Relaxed structures: Ga6N2P3As

One point defect at a time was put into Ga6N2P3As: N vacancy (site 1 of 2); P-on-N antisite (site 1 of 2); P vacancy (site 1 of 3). The perfect cell has 36 atoms. Its lattice was held, and the atoms relaxed.

Ga6N2P3As (P3m1), relaxed in r2SCAN+D3(BJ)-ATM:
{"group": "P3m1", "cell": {"a": 3.661, "c": 17.952}, "sites": [["As", "1b", "1/3", "2/3", 0.95], ["Ga", "1a", 0, 0, 0.0057], ["Ga", "1a", 0, 0, 0.5005], ["Ga", "1b", "1/3", "2/3", 0.3628], ["Ga", "1b", "1/3", "2/3", 0.8154], ["Ga", "1c", "2/3", "1/3", 0.1838], ["Ga", "1c", "2/3", "1/3", 0.6368], ["N", "1a", 0, 0, 0.6079], ["N", "1b", "1/3", "2/3", 0.4714], ["P", "1a", 0, 0, 0.1349], ["P", "1c", "2/3", "1/3", 0.3133], ["P", "1c", "2/3", "1/3", 0.7675]]}

A neutral N vacancy (site 1 of 2) in Ga6N2P3As (P3m1), 36-atom cell, spin-polarized, relaxed in r2SCAN:
{"group": "P31m", "cell": {"a": 6.364, "c": 18.002}, "sites": [["As", "1a", 0, 0, 0.0486], ["As", "2b", "1/3", "2/3", 0.0508], ["Ga", "1a", 0, 0, 0.1845], ["Ga", "1a", 0, 0, 0.6099], ["Ga", "2b", "1/3", "2/3", 0.187], ["Ga", "2b", "1/3", "2/3", 0.6409], ["Ga", "3c", 0, 0.3143, 0.3667], ["Ga", "3c", 0, 0.3285, 0.813], ["Ga", "3c", 0, 0.6227, 0.5026], ["Ga", "3c", 0, 0.6647, 0.993], ["N", "2b", "1/3", "2/3", 0.5306], ["N", "3c", 0, 0.6775, 0.3972], ["P", "3c", 0, 0.3174, 0.6827], ["P", "3c", 0, 0.3319, 0.2348], ["P", "3c", 0, 0.6635, 0.8631]]}

A neutral N vacancy (site 1 of 2) in Ga6N2P3As (P3m1), 36-atom cell, spin-polarized, relaxed in PBEsol:
{"group": "P31m", "cell": {"a": 6.343, "c": 18.022}, "sites": [["As", "1a", 0, 0, 0.0488], ["As", "2b", "1/3", "2/3", 0.0512], ["Ga", "1a", 0, 0, 0.1848], ["Ga", "1a", 0, 0, 0.6067], ["Ga", "2b", "1/3", "2/3", 0.1871], ["Ga", "2b", "1/3", "2/3", 0.6413], ["Ga", "3c", 0, 0.3193, 0.3673], ["Ga", "3c", 0, 0.3275, 0.8124], ["Ga", "3c", 0, 0.6231, 0.5033], ["Ga", "3c", 0, 0.6644, 0.9924], ["N", "2b", "1/3", "2/3", 0.5312], ["N", "3c", 0, 0.6744, 0.3974], ["P", "3c", 0, 0.3138, 0.6823], ["P", "3c", 0, 0.3319, 0.2354], ["P", "3c", 0, 0.6627, 0.8628]]}

A neutral N vacancy (site 1 of 2) in Ga6N2P3As (P3m1), 36-atom cell, spin-polarized, relaxed in r2SCAN+D3(BJ)-ATM:
{"group": "P31m", "cell": {"a": 6.341, "c": 17.952}, "sites": [["As", "1a", 0, 0, 0.0487], ["As", "2b", "1/3", "2/3", 0.051], ["Ga", "1a", 0, 0, 0.1846], ["Ga", "1a", 0, 0, 0.6086], ["Ga", "2b", "1/3", "2/3", 0.1869], ["Ga", "2b", "1/3", "2/3", 0.6411], ["Ga", "3c", 0, 0.3167, 0.3668], ["Ga", "3c", 0, 0.3281, 0.8128], ["Ga", "3c", 0, 0.6247, 0.5031], ["Ga", "3c", 0, 0.6646, 0.9929], ["N", "2b", "1/3", "2/3", 0.5307], ["N", "3c", 0, 0.6762, 0.3971], ["P", "3c", 0, 0.3161, 0.6826], ["P", "3c", 0, 0.332, 0.235], ["P", "3c", 0, 0.6632, 0.8631]]}

A neutral P-on-N antisite (site 1 of 2) in Ga6N2P3As (P3m1), 36-atom cell, relaxed in r2SCAN:
{"group": "P31m", "cell": {"a": 6.364, "c": 18.002}, "sites": [["As", "1a", 0, 0, 0.0496], ["As", "2b", "1/3", "2/3", 0.0498], ["Ga", "1a", 0, 0, 0.1826], ["Ga", "1a", 0, 0, 0.655], ["Ga", "2b", "1/3", "2/3", 0.1838], ["Ga", "2b", "1/3", "2/3", 0.6371], ["Ga", "3c", 0, 0.3373, 0.3594], ["Ga", "3c", 0, 0.3385, 0.8195], ["Ga", "3c", 0, 0.6311, 0.4955], ["Ga", "3c", 0, 0.6671, 0.9954], ["N", "2b", "1/3", "2/3", 0.528], ["N", "3c", 0, 0.654, 0.3881], ["P", "1a", 0, 0, 0.5287], ["P", "3c", 0, 0.3315, 0.2299], ["P", "3c", 0, 0.3421, 0.6907], ["P", "3c", 0, 0.67, 0.8671]]}

A neutral P-on-N antisite (site 1 of 2) in Ga6N2P3As (P3m1), 36-atom cell, relaxed in PBEsol:
{"group": "P31m", "cell": {"a": 6.343, "c": 18.022}, "sites": [["As", "1a", 0, 0, 0.0499], ["As", "2b", "1/3", "2/3", 0.0502], ["Ga", "1a", 0, 0, 0.1825], ["Ga", "1a", 0, 0, 0.6552], ["Ga", "2b", "1/3", "2/3", 0.184], ["Ga", "2b", "1/3", "2/3", 0.6365], ["Ga", "3c", 0, 0.3354, 0.3599], ["Ga", "3c", 0, 0.339, 0.8191], ["Ga", "3c", 0, 0.6308, 0.4956], ["Ga", "3c", 0, 0.667, 0.995], ["N", "2b", "1/3", "2/3", 0.5276], ["N", "3c", 0, 0.6553, 0.3881], ["P", "1a", 0, 0, 0.5288], ["P", "3c", 0, 0.3314, 0.2304], ["P", "3c", 0, 0.3429, 0.6907], ["P", "3c", 0, 0.6705, 0.867]]}

A neutral P-on-N antisite (site 1 of 2) in Ga6N2P3As (P3m1), 36-atom cell, relaxed in r2SCAN+D3(BJ)-ATM:
{"group": "P31m", "cell": {"a": 6.341, "c": 17.952}, "sites": [["As", "1a", 0, 0, 0.0497], ["As", "2b", "1/3", "2/3", 0.0499], ["Ga", "1a", 0, 0, 0.1825], ["Ga", "1a", 0, 0, 0.6551], ["Ga", "2b", "1/3", "2/3", 0.1838], ["Ga", "2b", "1/3", "2/3", 0.637], ["Ga", "3c", 0, 0.3364, 0.3595], ["Ga", "3c", 0, 0.3386, 0.8194], ["Ga", "3c", 0, 0.6311, 0.4955], ["Ga", "3c", 0, 0.667, 0.9953], ["N", "2b", "1/3", "2/3", 0.5278], ["N", "3c", 0, 0.6546, 0.388], ["P", "1a", 0, 0, 0.5287], ["P", "3c", 0, 0.3315, 0.23], ["P", "3c", 0, 0.3424, 0.6908], ["P", "3c", 0, 0.6701, 0.8671]]}

A neutral P vacancy (site 1 of 3) in Ga6N2P3As (P3m1), 36-atom cell, spin-polarized, relaxed in r2SCAN:
{"group": "P31m", "cell": {"a": 6.364, "c": 18.002}, "sites": [["As", "3c", 0, 0.3252, 0.0482], ["Ga", "1a", 0, 0, 0.4998], ["Ga", "1a", 0, 0, 0.9823], ["Ga", "2b", "1/3", "2/3", 0.4999], ["Ga", "2b", "1/3", "2/3", 0.9954], ["Ga", "3c", 0, 0.3318, 0.638], ["Ga", "3c", 0, 0.3326, 0.1838], ["Ga", "3c", 0, 0.6661, 0.363], ["Ga", "3c", 0, 0.7088, 0.8185], ["N", "1a", 0, 0, 0.3925], ["N", "2b", "1/3", "2/3", 0.3924], ["N", "3c", 0, 0.3351, 0.5297], ["P", "2b", "1/3", "2/3", 0.8653], ["P", "3c", 0, 0.6663, 0.2319], ["P", "3c", 0, 0.6679, 0.6884]]}

A neutral P vacancy (site 1 of 3) in Ga6N2P3As (P3m1), 36-atom cell, spin-polarized, relaxed in PBEsol (doubtful):
{"group": "P31m", "cell": {"a": 6.343, "c": 18.022}, "sites": [["As", "3c", 0, 0.3099, 0.0466], ["Ga", "1a", 0, 0, 0.5002], ["Ga", "1a", 0, 0, 0.9638], ["Ga", "2b", "1/3", "2/3", 0.5007], ["Ga", "2b", "1/3", "2/3", 0.9969], ["Ga", "3c", 0, 0.3307, 0.1828], ["Ga", "3c", 0, 0.331, 0.6388], ["Ga", "3c", 0, 0.6653, 0.3633], ["Ga", "3c", 0, 0.707, 0.8204], ["N", "1a", 0, 0, 0.3924], ["N", "2b", "1/3", "2/3", 0.3928], ["N", "3c", 0, 0.3354, 0.5305], ["P", "2b", "1/3", "2/3", 0.867], ["P", "3c", 0, 0.6652, 0.2318], ["P", "3c", 0, 0.6675, 0.6903]]}

A neutral P vacancy (site 1 of 3) in Ga6N2P3As (P3m1), 36-atom cell, spin-polarized, relaxed in r2SCAN+D3(BJ)-ATM:
{"group": "P31m", "cell": {"a": 6.341, "c": 17.952}, "sites": [["As", "3c", 0, 0.324, 0.048], ["Ga", "1a", 0, 0, 0.4999], ["Ga", "1a", 0, 0, 0.9806], ["Ga", "2b", "1/3", "2/3", 0.5], ["Ga", "2b", "1/3", "2/3", 0.9954], ["Ga", "3c", 0, 0.3317, 0.6382], ["Ga", "3c", 0, 0.3323, 0.1835], ["Ga", "3c", 0, 0.666, 0.3629], ["Ga", "3c", 0, 0.7107, 0.8189], ["N", "1a", 0, 0, 0.3924], ["N", "2b", "1/3", "2/3", 0.3923], ["N", "3c", 0, 0.3351, 0.5297], ["P", "2b", "1/3", "2/3", 0.8653], ["P", "3c", 0, 0.6662, 0.2319], ["P", "3c", 0, 0.6679, 0.6889]]}
